Relaxed structures: Mg2Cd2SeTe3

In Mg2Cd2SeTe3, one Te atom in 12 (site 2 of 3) was replaced by P, As or I. All runs used one cell of 32 atoms, in which the atoms and the lattice relaxed.

Mg2Cd2SeTe3 (C2), relaxed in r2SCAN+D3(BJ)-ATM (our DFT code):
{"group": "C2", "cell": {"a": 8.997, "b": 12.735, "c": 8.988, "beta": 90.0}, "sites": [["Cd", "2a", 0, 0.9929, 0], ["Cd", "2b", 0, 0.5015, 0.5], ["Cd", "4c", 0.2413, 0.753, 0.2514], ["Mg", "2a", 0, 0.4994, 0], ["Mg", "2b", 0, 0.987, 0.5], ["Mg", "4c", 0.2343, 0.7569, 0.7493], ["Se", "4c", 0.002, 0.8764, 0.746], ["Te", "4c", 0.0048, 0.3731, 0.2471], ["Te", "4c", 0.243, 0.1247, 0.4946], ["Te", "4c", 0.2475, 0.6256, 0.9955]]}

Mg2Cd2SeTe3 (C2), relaxed in HSE06 (our DFT code):
{"group": "C2", "cell": {"a": 9.042, "b": 12.809, "c": 9.034, "beta": 90.02}, "sites": [["Cd", "2a", 0, 0.0069, 0], ["Cd", "2b", 0, 0.4986, 0.5], ["Cd", "4c", 0.2414, 0.247, 0.7487], ["Mg", "2a", 0, 0.5005, 0], ["Mg", "2b", 0, 0.0127, 0.5], ["Mg", "4c", 0.2348, 0.2433, 0.2508], ["Se", "4c", 0.002, 0.1238, 0.2538], ["Te", "4c", 0.0046, 0.6268, 0.7529], ["Te", "4c", 0.2435, 0.8753, 0.505], ["Te", "4c", 0.2474, 0.3745, 0.0044]]}

P substituting for Te (site 2 of 3) in Mg2Cd2SeTe3 (C2), 1 in 12, relaxed in r2SCAN (our DFT code):
32
Lattice="-8.997 0.0185 0.0373 4.4743 -6.3867 8.9762 4.4479 6.2957 8.9245" pbc="T T T"
Se -0.01 1.594 2.286
Cd -4.518 0.18 4.242
Te 2.224 -1.55 4.537
Te -2.256 -1.535 4.469
Mg -0.014 0.15 4.463
Mg 2.379 -3.282 6.706
Cd -2.356 -3.212 6.725
Se -0.038 1.543 6.697
Mg -2.128 3.063 6.728
Cd 2.154 3.112 6.711
Te 0.011 -4.777 6.768
Te -4.485 1.559 6.758
Te -2.23 4.776 8.938
Cd 4.482 -6.282 9.014
Te 2.223 -1.689 8.98
Mg -4.532 -0.074 8.99
Cd -0.023 0.036 8.958
Te 2.155 4.753 9.001
Te -2.288 -1.658 9.067
Mg 0.004 -6.2 9.167
P -0.122 -4.756 11.204
Mg -2.27 -3.456 11.231
Cd 2.052 -3.485 11.202
Se -0.028 1.525 11.245
Te 4.411 1.562 11.167
Cd -2.206 3.118 11.22
Mg 2.053 3.061 11.21
Te -2.228 -1.67 13.405
Cd 4.438 -0.143 13.405
Te 2.114 -1.701 13.46
Mg -0.05 0.099 13.451
Se -0.087 1.496 15.66

P substituting for Te (site 2 of 3) in Mg2Cd2SeTe3 (C2), 1 in 12, relaxed in PBEsol (our DFT code):
32
Lattice="-8.935 0.0218 0.0417 4.4412 -6.3495 8.9063 4.4102 6.2531 8.8532" pbc="T T T"
Se -0.033 1.587 2.251
Cd -4.487 0.169 4.218
Te -2.253 -1.529 4.446
Mg -0.017 0.143 4.422
Te 2.218 -1.543 4.495
Te -0.003 -4.749 6.709
Mg 2.363 -3.268 6.658
Cd -2.341 -3.193 6.679
Se -0.023 1.525 6.656
Te -4.466 1.555 6.694
Mg -2.11 3.043 6.679
Cd 2.138 3.091 6.652
Cd 4.451 -6.254 8.946
Te 2.189 -1.677 8.921
Mg -4.507 -0.069 8.921
Cd -0.031 0.033 8.886
Te 2.142 4.72 8.916
Te -2.224 4.752 8.878
Te -2.269 -1.648 8.995
Mg 0.01 -6.153 9.109
P -0.111 -4.72 11.141
Cd 2.038 -3.453 11.117
Mg -2.26 -3.444 11.144
Se -0.057 1.51 11.141
Te 4.382 1.555 11.089
Mg 2.025 3.037 11.118
Cd -2.199 3.103 11.131
Te -2.231 -1.662 13.306
Te 2.099 -1.691 13.347
Cd 4.4 -0.144 13.299
Mg -0.06 0.097 13.348
Se -0.079 1.479 15.561

P substituting for Te (site 2 of 3) in Mg2Cd2SeTe3 (C2), 1 in 12, relaxed in r2SCAN+D3(BJ)-ATM (our DFT code):
32
Lattice="-8.9548 0.0196 0.0403 4.451 -6.3591 8.9328 4.4231 6.2626 8.878" pbc="T T T"
Se -0.013 1.587 2.276
Cd -4.499 0.177 4.222
Te -2.245 -1.528 4.449
Mg -0.015 0.149 4.441
Te 2.21 -1.544 4.519
Te 0.011 -4.757 6.735
Mg 2.368 -3.271 6.673
Cd -2.347 -3.199 6.695
Se -0.039 1.533 6.665
Te -4.464 1.551 6.727
Mg -2.119 3.046 6.695
Cd 2.143 3.096 6.676
Te 2.209 -1.685 8.937
Mg -4.514 -0.075 8.947
Cd -0.025 0.034 8.914
Te -2.221 4.753 8.892
Cd 4.461 -6.254 8.971
Te -2.281 -1.652 9.028
Te 2.141 4.728 8.957
Mg 0.004 -6.171 9.124
Cd 2.039 -3.473 11.147
Te 4.384 1.554 11.108
P -0.13 -4.734 11.15
Mg -2.267 -3.442 11.177
Se -0.033 1.514 11.19
Mg 2.037 3.043 11.154
Cd -2.199 3.102 11.165
Te -2.22 -1.666 13.339
Cd 4.412 -0.148 13.335
Te 2.096 -1.698 13.395
Mg -0.055 0.096 13.384
Se -0.091 1.482 15.584

P substituting for Te (site 2 of 3) in Mg2Cd2SeTe3 (C2), 1 in 12, relaxed in HSE06 (our DFT code):
32
Lattice="-9.0112 0.0305 0.0518 4.4755 -6.4125 8.9779 4.432 6.2748 8.9018" pbc="T T T"
Se -0.014 1.589 2.281
Cd -4.528 0.166 4.256
Te 2.221 -1.561 4.537
Te -2.263 -1.543 4.478
Mg -0.021 0.134 4.457
Mg 2.371 -3.303 6.697
Cd -2.367 -3.224 6.73
Se -0.052 1.53 6.694
Mg -2.143 3.055 6.722
Cd 2.14 3.099 6.696
Te 0 -4.794 6.779
Te -4.508 1.564 6.77
Te -2.248 4.773 8.936
Cd 4.487 -6.312 9.01
Te 2.207 -1.708 8.972
Mg -4.554 -0.091 8.986
Cd -0.044 0.015 8.953
Te 2.14 4.736 8.99
Te -2.311 -1.672 9.073
Mg 0.015 -6.214 9.176
P -0.131 -4.773 11.231
Mg -2.28 -3.477 11.232
Cd 2.06 -3.507 11.189
Se -0.051 1.507 11.237
Te 4.395 1.535 11.151
Mg 2.039 3.037 11.195
Cd -2.231 3.099 11.208
Te -2.259 -1.693 13.41
Cd 4.422 -0.18 13.382
Mg -0.08 0.069 13.441
Te 2.089 -1.728 13.461
Se -0.118 1.468 15.651

As substituting for Te (site 2 of 3) in Mg2Cd2SeTe3 (C2), 1 in 12, spin-polarized, relaxed in r2SCAN (our DFT code):
32
Lattice="-9.0701 0 0.0057 4.5295 -6.264 9.061 4.5291 6.2664 9.0619" pbc="T T T"
Se 0.018 1.478 2.307
Te -2.286 -1.473 4.475
Cd -4.533 0.275 4.491
Te -6.781 -1.474 4.567
Mg 0.001 0.135 4.557
Te 0.032 -4.627 6.705
Cd -2.386 -3.136 6.749
Mg 2.43 -3.189 6.751
Se -0.021 1.532 6.794
Mg -2.11 3.066 6.833
Cd 2.163 3.117 6.824
Te -4.498 1.617 6.94
Cd -4.534 -6.209 9.046
Te -2.175 4.768 9.042
Mg 0.004 -6.028 9.064
Te 2.271 -1.662 9.078
Te -2.275 -1.645 9.145
Mg 4.526 -0.066 9.128
Cd 0.006 0.052 9.081
Te 2.178 4.768 9.114
As -0.07 -4.674 11.288
Mg -2.365 -3.391 11.347
Cd 2.249 -3.416 11.347
Te 4.489 1.629 11.301
Mg 2.102 3.087 11.341
Se 0.017 1.545 11.368
Cd -2.172 3.132 11.35
Te -2.205 -1.628 13.522
Cd 4.518 -0.084 13.532
Te 2.188 -1.647 13.596
Mg -0.001 0.125 13.581
Se -0.03 1.532 15.8

As substituting for Te (site 2 of 3) in Mg2Cd2SeTe3 (C2), 1 in 12, spin-polarized, relaxed in PBEsol (our DFT code):
32
Lattice="-8.9797 0.0086 0.0373 4.4587 -6.3104 8.9324 4.4464 6.2631 8.9048" pbc="T T T"
Se -0.028 1.549 2.258
Cd -4.507 0.159 4.335
Te -2.259 -1.523 4.454
Te 2.227 -1.531 4.505
Mg -0.014 0.14 4.458
Te -0.006 -4.703 6.695
Cd -2.366 -3.175 6.699
Mg 2.373 -3.243 6.679
Se -0.013 1.533 6.689
Mg -2.106 3.049 6.716
Cd 2.149 3.099 6.69
Te -4.473 1.582 6.757
Te 2.212 -1.648 8.942
Mg 4.452 -0.061 8.939
Cd -0.02 0.051 8.932
Te -2.218 4.748 8.921
Cd -4.506 -6.22 8.989
Te -2.274 -1.622 9.012
Te 2.173 4.726 8.958
Mg 0.004 -6.144 9.054
Te 4.413 1.59 11.139
As -0.124 -4.685 11.17
Mg -2.352 -3.381 11.19
Cd 2.117 -3.404 11.157
Se -0.046 1.527 11.19
Cd -2.2 3.11 11.187
Mg 2.041 3.052 11.171
Te 2.119 -1.659 13.399
Te -2.246 -1.627 13.362
Cd 4.417 -0.104 13.353
Mg -0.053 0.115 13.402
Se -0.069 1.506 15.618

As substituting for Te (site 2 of 3) in Mg2Cd2SeTe3 (C2), 1 in 12, spin-polarized, relaxed in r2SCAN+D3(BJ)-ATM (our DFT code):
32
Lattice="-9.0313 -0.0028 0.007 4.5068 -6.2266 9.0216 4.5104 6.2305 9.0216" pbc="T T T"
Se 0.019 1.464 2.297
Te -2.281 -1.462 4.454
Mg 0 0.132 4.539
Cd -4.518 0.28 4.476
Te -6.752 -1.466 4.55
Te 0.031 -4.596 6.669
Mg 2.42 -3.171 6.72
Cd -2.383 -3.118 6.718
Se -0.022 1.519 6.765
Mg -2.1 3.046 6.805
Cd 2.151 3.099 6.796
Te -4.478 1.609 6.919
Cd -4.519 -6.179 9.007
Mg -0.002 -5.984 9.023
Te 2.263 -1.654 9.037
Cd 0.007 0.05 9.042
Te -2.162 4.741 9.002
Te -2.265 -1.64 9.109
Mg 4.507 -0.067 9.092
Te 2.162 4.744 9.075
As -0.071 -4.643 11.24
Mg -2.36 -3.377 11.298
Cd 2.239 -3.398 11.297
Se 0.016 1.532 11.318
Te 4.467 1.625 11.251
Cd -2.162 3.113 11.302
Mg 2.088 3.07 11.291
Te -2.193 -1.623 13.461
Te 2.175 -1.64 13.537
Cd 4.497 -0.087 13.469
Mg -0.002 0.123 13.521
Se -0.032 1.517 15.731

As substituting for Te (site 2 of 3) in Mg2Cd2SeTe3 (C2), 1 in 12, spin-polarized, relaxed in HSE06 (VASP):
32
Lattice="-9.0713 -0.0014 0.0163 4.5186 -6.2622 9.0503 4.5201 6.2628 9.049" pbc="T T T"
Se 0.021 1.46 2.306
Te -2.295 -1.473 4.472
Cd -4.544 0.265 4.527
Te -6.792 -1.475 4.575
Mg -0.008 0.128 4.559
Te 0.028 -4.621 6.696
Mg 2.422 -3.189 6.741
Cd -2.395 -3.136 6.745
Se -0.034 1.529 6.788
Mg -2.116 3.069 6.829
Cd 2.15 3.119 6.817
Te -4.504 1.631 6.956
Cd -4.549 -6.224 9.035
Mg -0.011 -6.013 9.048
Te -2.177 4.769 9.034
Te -2.291 -1.653 9.148
Te 2.266 -1.661 9.062
Mg 4.518 -0.066 9.115
Cd -0.008 0.043 9.077
Te 2.155 4.77 9.108
As -0.072 -4.673 11.294
Mg -2.386 -3.402 11.341
Cd 2.263 -3.406 11.332
Te 4.474 1.63 11.282
Cd -2.187 3.132 11.341
Mg 2.088 3.085 11.329
Se 0.005 1.543 11.361
Te -2.22 -1.635 13.507
Cd 4.504 -0.085 13.512
Te 2.17 -1.646 13.583
Mg -0.02 0.119 13.567
Se -0.052 1.527 15.781

I substituting for Te (site 2 of 3) in Mg2Cd2SeTe3 (C2), 1 in 12, relaxed in r2SCAN (our DFT code):
32
Lattice="-9.1065 0.0103 0.0031 4.5574 -6.4313 9.081 4.543 6.4091 9.0726" pbc="T T T"
Se 0.097 1.526 2.303
Te -2.184 -1.594 4.475
Te 2.179 -1.633 4.577
Mg 0.018 0.194 4.555
Cd -4.56 -0.209 4.818
Se -0.041 1.606 6.737
Te 0.031 -4.791 6.845
Cd -2.383 -3.267 6.786
Mg 2.412 -3.319 6.812
Mg -2.127 3.124 6.78
Cd 2.139 3.182 6.788
Te -4.534 1.672 6.857
Cd -4.531 -6.305 9.026
Te 2.247 -1.604 9.019
Te -2.272 4.774 9.033
Mg -0.02 6.336 8.983
Te -2.305 -1.619 9.102
Mg 4.53 -0.022 9.079
Cd -0.031 0.148 9.07
Te 2.254 4.801 9.122
I -0.043 -4.824 11.342
Mg -2.489 -3.25 11.341
Te 4.495 1.606 11.325
Cd -2.195 3.128 11.344
Mg 2.12 3.096 11.341
Cd 2.67 -3.109 11.363
Se 0.015 1.593 11.4
Te -2.22 -1.6 13.561
Cd 4.536 -0.038 13.622
Mg -0.029 0.194 13.605
Te 2.173 -1.581 13.681
Se -0.05 1.596 15.813

I substituting for Te (site 2 of 3) in Mg2Cd2SeTe3 (C2), 1 in 12, relaxed in PBEsol (our DFT code):
32
Lattice="-9.0395 0.0109 0.0094 4.5181 -6.3849 9.0112 4.5028 6.3666 9.006" pbc="T T T"
Se 0.046 1.521 2.266
I -4.549 1.605 2.265
Te -2.177 -1.579 4.445
Te 2.163 -1.613 4.527
Mg 0.011 0.207 4.527
Cd -4.531 -0.188 4.766
Mg 2.404 -3.299 6.747
Cd -2.359 -3.231 6.728
Se -0.017 1.58 6.729
Mg -2.099 3.096 6.749
Cd 2.126 3.162 6.749
Te 0.021 -4.749 6.775
Te -4.509 1.668 6.803
Mg -0.027 6.3 8.918
Cd -4.507 -6.256 8.961
Te -2.276 -1.609 9.028
Te 2.215 -1.598 8.953
Mg 4.495 -0.022 9.01
Cd -0.032 0.133 9.019
Te -2.28 4.751 8.984
Te 2.245 4.773 9.052
Mg -2.494 -3.231 11.262
Cd 2.606 -3.082 11.278
Se -0.018 1.575 11.299
Te 4.463 1.596 11.252
Cd -2.192 3.115 11.265
Mg 2.088 3.068 11.256
Te -2.219 -1.592 13.479
Cd 4.496 -0.042 13.52
Mg -0.037 0.195 13.509
Te 2.157 -1.575 13.58
Se -0.03 1.586 15.715

I substituting for Te (site 2 of 3) in Mg2Cd2SeTe3 (C2), 1 in 12, relaxed in r2SCAN+D3(BJ)-ATM (our DFT code):
32
Lattice="-9.0619 0.0131 0.0016 4.5385 -6.403 9.0369 4.5201 6.3736 9.0254" pbc="T T T"
Se 0.111 1.501 2.289
Te -2.169 -1.584 4.451
Mg 0.022 0.189 4.534
Te 2.167 -1.63 4.56
Cd -4.537 -0.201 4.789
Se -0.041 1.603 6.697
Mg -2.117 3.111 6.739
Te 0.033 -4.768 6.812
Mg 2.404 -3.305 6.784
Cd -2.369 -3.249 6.751
Te -4.511 1.668 6.827
Cd 2.131 3.168 6.751
Mg -0.019 6.31 8.942
Cd -4.502 -6.277 8.978
Te 2.227 -1.601 8.978
Mg 4.501 -0.03 9.035
Cd -0.034 0.154 9.018
Te -2.259 4.75 8.984
Te -2.295 -1.611 9.058
Te 2.244 4.779 9.079
I -0.034 -4.8 11.292
Mg -2.469 -3.24 11.282
Cd 2.663 -3.118 11.301
Se 0.015 1.585 11.343
Te 4.471 1.594 11.267
Cd -2.185 3.111 11.286
Mg 2.11 3.077 11.283
Te -2.204 -1.592 13.487
Mg -0.026 0.193 13.534
Te 2.156 -1.58 13.605
Cd 4.511 -0.047 13.553
Se -0.048 1.582 15.735

I substituting for Te (site 2 of 3) in Mg2Cd2SeTe3 (C2), 1 in 12, relaxed in HSE06 (our DFT code):
32
Lattice="-9.1084 0.0157 0.0004 4.5649 -6.4476 9.0877 4.5428 6.4197 9.079" pbc="T T T"
Se 0.084 1.534 2.303
Te -2.184 -1.598 4.482
Te 2.179 -1.636 4.581
Mg 0.019 0.197 4.561
Cd -4.56 -0.206 4.816
Se -0.038 1.61 6.749
Te 0.036 -4.801 6.849
Cd -2.374 -3.271 6.792
Mg 2.419 -3.327 6.813
Mg -2.127 3.133 6.784
Cd 2.145 3.185 6.793
Te -4.534 1.675 6.857
Cd -4.525 -6.32 9.031
Te 2.259 -1.613 9.021
Te -2.278 4.782 9.038
Mg -0.024 6.341 8.979
Te -2.303 -1.62 9.108
Mg 4.536 -0.022 9.085
Cd -0.018 0.14 9.079
Te 2.251 4.808 9.129
I -0.05 -4.839 11.337
Mg -2.492 -3.249 11.35
Te 4.498 1.606 11.332
Cd 2.677 -3.105 11.37
Se 0.014 1.595 11.403
Cd -2.193 3.139 11.352
Mg 2.123 3.101 11.351
Te -2.217 -1.602 13.572
Cd 4.543 -0.037 13.63
Mg -0.019 0.194 13.612
Te 2.182 -1.587 13.691
Se -0.042 1.598 15.826
